Relaxed structures: Be3Hg5S6Se2

In Be3Hg5S6Se2, every Hg atom was replaced by Mg or Cu. Each began in the structure of Be3Hg5S6Se2, and the atoms and the lattice relaxed within its symmetry.

Be3Hg5S6Se2 (P3m1), relaxed in LDA (GPAW):
{"group": "P3m1", "cell": {"a": 3.835, "c": 26.424}, "sites": [["Be", "1a", 0, 0, 0.523], ["Be", "1b", "1/3", "2/3", 0.7316], ["Be", "1c", "2/3", "1/3", 0.6231], ["Hg", "1a", 0, 0, 0.9886], ["Hg", "1b", "1/3", "2/3", 0.1246], ["Hg", "1b", "1/3", "2/3", 0.4081], ["Hg", "1c", "2/3", "1/3", 0.2722], ["Hg", "1c", "2/3", "1/3", 0.8526], ["S", "1a", 0, 0, 0.0809], ["S", "1a", 0, 0, 0.6006], ["S", "1b", "1/3", "2/3", 0.5012], ["S", "1b", "1/3", "2/3", 0.8089], ["S", "1c", "2/3", "1/3", 0.3639], ["S", "1c", "2/3", "1/3", 0.9447], ["Se", "1b", "1/3", "2/3", 0.221], ["Se", "1c", "2/3", "1/3", 0.7054]]}

Be3Hg5S6Se2 (P3m1), relaxed in HSE06 (our DFT code):
{"group": "P3m1", "cell": {"a": 3.913, "c": 26.63}, "sites": [["Be", "1a", 0, 0, 0.5232], ["Be", "1b", "1/3", "2/3", 0.7323], ["Be", "1c", "2/3", "1/3", 0.6236], ["Hg", "1a", 0, 0, 0.9883], ["Hg", "1b", "1/3", "2/3", 0.1243], ["Hg", "1b", "1/3", "2/3", 0.4069], ["Hg", "1c", "2/3", "1/3", 0.2711], ["Hg", "1c", "2/3", "1/3", 0.8524], ["S", "1a", 0, 0, 0.0814], ["S", "1a", 0, 0, 0.6005], ["S", "1b", "1/3", "2/3", 0.5005], ["S", "1b", "1/3", "2/3", 0.8096], ["S", "1c", "2/3", "1/3", 0.3637], ["S", "1c", "2/3", "1/3", 0.9453], ["Se", "1b", "1/3", "2/3", 0.2214], ["Se", "1c", "2/3", "1/3", 0.7058]]}

Be3Hg5S6Se2 (P3m1), relaxed in M06-SX (VASP):
{"group": "P3m1", "cell": {"a": 3.886, "c": 26.906}, "sites": [["Be", "1a", 0, 0, 0.5242], ["Be", "1b", "1/3", "2/3", 0.7312], ["Be", "1c", "2/3", "1/3", 0.6238], ["Hg", "1a", 0, 0, 0.989], ["Hg", "1b", "1/3", "2/3", 0.1259], ["Hg", "1b", "1/3", "2/3", 0.409], ["Hg", "1c", "2/3", "1/3", 0.2724], ["Hg", "1c", "2/3", "1/3", 0.8521], ["S", "1a", 0, 0, 0.0806], ["S", "1a", 0, 0, 0.6004], ["S", "1b", "1/3", "2/3", 0.5012], ["S", "1b", "1/3", "2/3", 0.8072], ["S", "1c", "2/3", "1/3", 0.3638], ["S", "1c", "2/3", "1/3", 0.9438], ["Se", "1b", "1/3", "2/3", 0.2213], ["Se", "1c", "2/3", "1/3", 0.7047]]}

Be3Mg5S6Se2 (P3m1), relaxed in PBEsol (our DFT code):
{"group": "P3m1", "cell": {"a": 3.805, "c": 25.513}, "sites": [["Be", "1a", 0, 0, 0.5184], ["Be", "1b", "1/3", "2/3", 0.7376], ["Be", "1c", "2/3", "1/3", 0.623], ["Mg", "1a", 0, 0, 0.9888], ["Mg", "1b", "1/3", "2/3", 0.1217], ["Mg", "1b", "1/3", "2/3", 0.3987], ["Mg", "1c", "2/3", "1/3", 0.2661], ["Mg", "1c", "2/3", "1/3", 0.8559], ["S", "1a", 0, 0, 0.0839], ["S", "1a", 0, 0, 0.5998], ["S", "1b", "1/3", "2/3", 0.4945], ["S", "1b", "1/3", "2/3", 0.819], ["S", "1c", "2/3", "1/3", 0.3611], ["S", "1c", "2/3", "1/3", 0.951], ["Se", "1b", "1/3", "2/3", 0.2212], ["Se", "1c", "2/3", "1/3", 0.7096]]}

Be3Mg5S6Se2 (P3m1), relaxed in HSE06 (our DFT code):
{"group": "P3m1", "cell": {"a": 3.822, "c": 25.514}, "sites": [["Be", "1a", 0, 0, 0.5182], ["Be", "1b", "1/3", "2/3", 0.7383], ["Be", "1c", "2/3", "1/3", 0.6233], ["Mg", "1a", 0, 0, 0.9889], ["Mg", "1b", "1/3", "2/3", 0.1214], ["Mg", "1b", "1/3", "2/3", 0.3978], ["Mg", "1c", "2/3", "1/3", 0.2655], ["Mg", "1c", "2/3", "1/3", 0.8563], ["S", "1a", 0, 0, 0.0841], ["S", "1a", 0, 0, 0.5996], ["S", "1b", "1/3", "2/3", 0.4936], ["S", "1b", "1/3", "2/3", 0.82], ["S", "1c", "2/3", "1/3", 0.3607], ["S", "1c", "2/3", "1/3", 0.9516], ["Se", "1b", "1/3", "2/3", 0.2212], ["Se", "1c", "2/3", "1/3", 0.7101]]}

Be3Mg5S6Se2 (P3m1), relaxed in M06-SX (VASP):
{"group": "P3m1", "cell": {"a": 3.811, "c": 25.445}, "sites": [["Be", "1a", 0, 0, 0.5178], ["Be", "1b", "1/3", "2/3", 0.7384], ["Be", "1c", "2/3", "1/3", 0.6233], ["Mg", "1a", 0, 0, 0.9892], ["Mg", "1b", "1/3", "2/3", 0.1217], ["Mg", "1b", "1/3", "2/3", 0.3974], ["Mg", "1c", "2/3", "1/3", 0.2653], ["Mg", "1c", "2/3", "1/3", 0.8567], ["S", "1a", 0, 0, 0.0844], ["S", "1a", 0, 0, 0.5995], ["S", "1b", "1/3", "2/3", 0.4931], ["S", "1b", "1/3", "2/3", 0.8203], ["S", "1c", "2/3", "1/3", 0.3603], ["S", "1c", "2/3", "1/3", 0.9519], ["Se", "1b", "1/3", "2/3", 0.2211], ["Se", "1c", "2/3", "1/3", 0.7101]]}

Be3Cu5S6Se2 (P3m1), relaxed in PBEsol (our DFT code):
{"group": "P3m1", "cell": {"a": 3.539, "c": 24.251}, "sites": [["Be", "1a", 0, 0, 0.5088], ["Be", "1b", "1/3", "2/3", 0.7474], ["Be", "1c", "2/3", "1/3", 0.6222], ["Cu", "1a", 0, 0, 0.9938], ["Cu", "1b", "1/3", "2/3", 0.1188], ["Cu", "1b", "1/3", "2/3", 0.3894], ["Cu", "1c", "2/3", "1/3", 0.2623], ["Cu", "1c", "2/3", "1/3", 0.8678], ["S", "1a", 0, 0, 0.0855], ["S", "1a", 0, 0, 0.5963], ["S", "1b", "1/3", "2/3", 0.4826], ["S", "1b", "1/3", "2/3", 0.8332], ["S", "1c", "2/3", "1/3", 0.3521], ["S", "1c", "2/3", "1/3", 0.9597], ["Se", "1b", "1/3", "2/3", 0.2156], ["Se", "1c", "2/3", "1/3", 0.7146]]}

Be3Cu5S6Se2 (P3m1), relaxed in LDA (GPAW):
{"group": "P3m1", "cell": {"a": 3.512, "c": 24.049}, "sites": [["Be", "1a", 0, 0, 0.5085], ["Be", "1b", "1/3", "2/3", 0.7475], ["Be", "1c", "2/3", "1/3", 0.6221], ["Cu", "1a", 0, 0, 0.9939], ["Cu", "1b", "1/3", "2/3", 0.1191], ["Cu", "1b", "1/3", "2/3", 0.3893], ["Cu", "1c", "2/3", "1/3", 0.2622], ["Cu", "1c", "2/3", "1/3", 0.868], ["S", "1a", 0, 0, 0.0857], ["S", "1a", 0, 0, 0.5961], ["S", "1b", "1/3", "2/3", 0.4823], ["S", "1b", "1/3", "2/3", 0.8333], ["S", "1c", "2/3", "1/3", 0.3521], ["S", "1c", "2/3", "1/3", 0.9599], ["Se", "1b", "1/3", "2/3", 0.2157], ["Se", "1c", "2/3", "1/3", 0.7146]]}

Be3Cu5S6Se2 (P3m1), relaxed in HSE06 (our DFT code):
{"group": "P3m1", "cell": {"a": 3.542, "c": 24.809}, "sites": [["Be", "1a", 0, 0, 0.511], ["Be", "1b", "1/3", "2/3", 0.7455], ["Be", "1c", "2/3", "1/3", 0.6224], ["Cu", "1a", 0, 0, 0.9933], ["Cu", "1b", "1/3", "2/3", 0.1197], ["Cu", "1b", "1/3", "2/3", 0.3924], ["Cu", "1c", "2/3", "1/3", 0.2647], ["Cu", "1c", "2/3", "1/3", 0.8658], ["S", "1a", 0, 0, 0.0842], ["S", "1a", 0, 0, 0.5971], ["S", "1b", "1/3", "2/3", 0.4852], ["S", "1b", "1/3", "2/3", 0.8293], ["S", "1c", "2/3", "1/3", 0.3536], ["S", "1c", "2/3", "1/3", 0.9567], ["Se", "1b", "1/3", "2/3", 0.2161], ["Se", "1c", "2/3", "1/3", 0.7134]]}
